Computed properties of La2BiSbO4Te2 (Amm2)

This crystal was derived from LaBiO2Te (I4mm) by replacing 50% of the Bi by Sb in an ordered pattern.

Structure relaxed by PBEsol in the program VASP. Relaxed separately: the hybrid HSE06 (VASP) and the machine-learned potential MACE-MPA-0.

Computing times, on virtual CPUs of a shared AMD EPYC server
Method | k-points | One run
PBEsol (VASP) | 4×5×5 | 5.6 min on 1 CPU
r2SCAN (VASP) | 4×5×5 | 3.4 min on 4 CPUs
TM (VASP) | 4×5×5 | 3.5 min on 8 CPUs
RS-DDH (VASP) | 2×3×3 | 3.4 min on 12 CPUs
HSE06 (VASP) | 3×3×3 | 8.6 min on 16 CPUs
MACE-MPA-0 | n/a | under 1 s on 1 CPU
One run is the wall time to compute the 10-atom cell from scratch, at fixed geometry with those k-points, plus any analysis of its bands, orbitals and charges, which differs between methods. One run of RS-DDH (VASP) leaves out the run for its permittivity. Semilocal runs correct the energies, forces and stresses of HSE06 (VASP) for a coarse k-mesh, and a single run's time leaves them out.

Spin-orbit coupling is left out of the properties listed below, though the crystal holds Bi, Sb and Te. The HSE06 k-mesh is coarse, which can put its gap about 0.05 eV off.

Band gap (eV): PBEsol gives 0.72, HSE06 gives 1.29
Formation energy (eV/atom): PBEsol gives −2.000, HSE06 gives −2.015, MACE-MPA-0 gives −2.036
Volume per atom (Å³): PBEsol gives 20.13, HSE06 gives 20.57, MACE-MPA-0 gives 21.05
Bulk modulus (GPa): PBEsol gives 73, MACE-MPA-0 gives 64

In PBEsol the gap is indirect; the valence edge is mainly Te p; the conduction edge is mainly Bi p and Sb p.

At 0 K, PBEsol finds no imaginary vibration at the zone centre, though r2SCAN in the program VASP finds a vibration that is very soft or unstable. Its PBEsol energy of mixing from LaBiO2Te and LaSbO2Te in the I4mm structure is −9 meV/atom.

The crystal is orthorhombic (Amm2). Its primitive cell in JSON:
{"lattice_angstrom": [[-4.0043, 4.0043, 0.0], [-4.0043, -4.0043, 0.0], [2.0022, 2.0022, 6.2762]], "species": ["O", "O", "O", "O", "Te", "Te", "La", "La", "Sb", "Bi"], "fractional": [[0.7586, 0.6413, 0.7991], [0.2414, 0.1578, 0.7991], [0.7586, 0.1578, 0.7991], [0.2414, 0.6413, 0.7991], [0.5, 0.1521, 0.3043], [0.0, 0.6545, 0.309], [0.0, 0.005, 0.01], [0.5, 0.5008, 0.0016], [0.0, 0.3196, 0.6393], [0.5, 0.8041, 0.6082]]}